Relaxed structures: In3GaTe2SeS

Shear strain was applied to In3GaTe2SeS between [001] and [010]. The strain is the decrease of the right angle between them, in hundredths of a radian. Indices refer to the conventional cell of the ordered crystal (Cm). Only the atoms relaxed in the strained cells.

In3GaTe2SeS (Cm), relaxed in r2SCAN+rVV10:
{"group": "Cm", "cell": {"a": 17.879, "b": 4.057, "c": 7.014, "beta": 100.13}, "sites": [["Ga", "2a", 0.1634, 0, 0.0592], ["In", "2a", 0.0027, 0.5, 0.5013], ["In", "2a", 0.0131, 0, 0.9905], ["In", "2a", 0.159, 0.5, 0.564], ["S", "2a", 0.448, 0, 0.8085], ["Se", "2a", 0.2237, 0.5, 0.9343], ["Te", "2a", 0.2422, 0, 0.4189], ["Te", "2a", 0.421, 0.5, 0.2811]]}

In3GaTe2SeS (Cm), +2.25% shear strain between [001] and [010], relaxed in r2SCAN+D3(BJ):
8
Lattice="0.0456 4.0611 0 7.0221 0.0791 0.0063 -1.5905 -2.0481 -8.8113" pbc="T T T"
S 4.269 0.063 -7.899
Te 0.676 2.053 -7.426
Te 2.182 0.022 -4.258
Se 5.886 2.107 -3.927
Ga -0.095 -0.004 -2.874
In 3.488 2.048 -2.799
In 6.912 0.074 -0.224
In 3.533 2.063 -0.048

In3GaTe2SeS (Cm), +2.25% shear strain between [001] and [010], relaxed in rVV10:
8
Lattice="0.0467 4.1492 0 7.1806 0.0808 -0.0001 -1.6185 -2.0926 -8.6985" pbc="T T T"
S 4.376 0.063 -7.714
Te 0.703 2.101 -7.262
Te 2.236 0.022 -4.275
Se 6.009 2.149 -3.977
Ga -0.107 -0.006 -2.883
In 3.576 2.092 -2.806
In 7.06 0.074 -0.182
In 3.628 2.112 -0.008

In3GaTe2SeS (Cm), +2.25% shear strain between [001] and [010], relaxed in r2SCAN+rVV10:
8
Lattice="0.0456 4.057 0 7.0145 0.079 0.0049 -1.587 -2.046 -8.8016" pbc="T T T"
S 4.27 0.062 -7.884
Te 0.678 2.051 -7.41
Te 2.181 0.022 -4.261
Se 5.876 2.105 -3.932
Ga -0.096 -0.004 -2.876
In 3.482 2.045 -2.796
In 6.907 0.073 -0.226
In 3.53 2.061 -0.045

In3GaTe2SeS (Cm), +2.25% shear strain between [001] and [010], relaxed in HSE06+D3(BJ):
8
Lattice="0.0453 4.0104 -0.0002 6.9629 0.0781 -0.0277 -1.5347 -2.0225 -8.4623" pbc="T T T"
S 4.303 0.064 -7.497
Te 0.722 2.033 -7.073
Te 2.166 0.019 -4.173
Se 5.821 2.078 -3.918
Ga -0.11 -0.008 -2.816
In 3.476 2.019 -2.739
In 6.849 0.073 -0.212
In 3.539 2.041 -0.016

In3GaTe2SeS (Cm), +4.5% shear strain between [001] and [010], relaxed in r2SCAN+D3(BJ):
8
Lattice="0.0913 4.0611 0.0001 7.0221 0.1581 0.0063 -1.6133 -2.0657 -8.8113" pbc="T T T"
S 4.268 0.125 -7.901
Te 0.698 2.075 -7.425
Te 2.183 0.043 -4.259
Se 5.909 2.183 -3.926
Ga -0.093 -0.008 -2.874
In 3.511 2.065 -2.799
In 6.913 0.147 -0.224
In 3.554 2.095 -0.048

In3GaTe2SeS (Cm), +4.5% shear strain between [001] and [010], relaxed in rVV10:
8
Lattice="0.0934 4.1492 0 7.1806 0.1616 -0.0001 -1.6418 -2.1105 -8.6985" pbc="T T T"
S 4.375 0.126 -7.716
Te 0.726 2.128 -7.261
Te 2.237 0.043 -4.276
Se 6.032 2.224 -3.976
Ga -0.106 -0.012 -2.883
In 3.599 2.109 -2.806
In 7.061 0.149 -0.182
In 3.651 2.149 -0.007

In3GaTe2SeS (Cm), +4.5% shear strain between [001] and [010], relaxed in r2SCAN+rVV10:
8
Lattice="0.0912 4.057 0.0001 7.0145 0.158 0.0049 -1.6098 -2.0636 -8.8016" pbc="T T T"
S 4.269 0.125 -7.886
Te 0.7 2.074 -7.409
Te 2.182 0.043 -4.262
Se 5.898 2.18 -3.93
Ga -0.094 -0.009 -2.876
In 3.504 2.062 -2.795
In 6.908 0.147 -0.227
In 3.552 2.094 -0.045

In3GaTe2SeS (Cm), +4.5% shear strain between [001] and [010], relaxed in HSE06+D3(BJ):
8
Lattice="0.0905 4.0104 -0.0004 6.9629 0.1562 -0.0277 -1.5573 -2.0399 -8.4622" pbc="T T T"
S 4.303 0.126 -7.498
Te 0.745 2.06 -7.071
Te 2.166 0.039 -4.175
Se 5.842 2.152 -3.917
Ga -0.109 -0.015 -2.817
In 3.497 2.032 -2.739
In 6.851 0.146 -0.212
In 3.562 2.077 -0.015

In3GaTe2SeS (Cm), +6.75% shear strain between [001] and [010], relaxed in r2SCAN+D3(BJ):
8
Lattice="0.1369 4.0611 0.0001 7.0221 0.2372 0.0063 -1.6362 -2.0833 -8.8113" pbc="T T T"
S 4.267 0.188 -7.905
Te 0.72 2.097 -7.423
Te 2.184 0.065 -4.26
Se 5.93 2.259 -3.922
Ga -0.09 -0.012 -2.875
In 3.533 2.082 -2.799
In 6.915 0.221 -0.225
In 3.576 2.128 -0.046

In3GaTe2SeS (Cm), +6.75% shear strain between [001] and [010], relaxed in rVV10:
8
Lattice="0.14 4.1492 0 7.1806 0.2424 -0.0001 -1.6651 -2.1284 -8.6985" pbc="T T T"
S 4.373 0.189 -7.719
Te 0.748 2.154 -7.259
Te 2.239 0.064 -4.278
Se 6.055 2.299 -3.973
Ga -0.102 -0.018 -2.884
In 3.623 2.126 -2.806
In 7.062 0.224 -0.182
In 3.672 2.185 -0.006

In3GaTe2SeS (Cm), +6.75% shear strain between [001] and [010], relaxed in r2SCAN+rVV10:
8
Lattice="0.1368 4.057 0.0001 7.0145 0.237 0.0049 -1.6326 -2.0811 -8.8016" pbc="T T T"
S 4.267 0.188 -7.89
Te 0.721 2.096 -7.407
Te 2.183 0.064 -4.264
Se 5.92 2.257 -3.927
Ga -0.09 -0.013 -2.876
In 3.527 2.078 -2.795
In 6.91 0.221 -0.227
In 3.573 2.126 -0.044

In3GaTe2SeS (Cm), +6.75% shear strain between [001] and [010], relaxed in HSE06+D3(BJ):
8
Lattice="0.1358 4.0104 -0.0005 6.9629 0.2342 -0.0277 -1.5799 -2.0572 -8.4621" pbc="T T T"
S 4.301 0.189 -7.502
Te 0.767 2.086 -7.07
Te 2.167 0.058 -4.177
Se 5.864 2.226 -3.913
Ga -0.106 -0.022 -2.816
In 3.519 2.046 -2.739
In 6.852 0.218 -0.212
In 3.582 2.112 -0.015
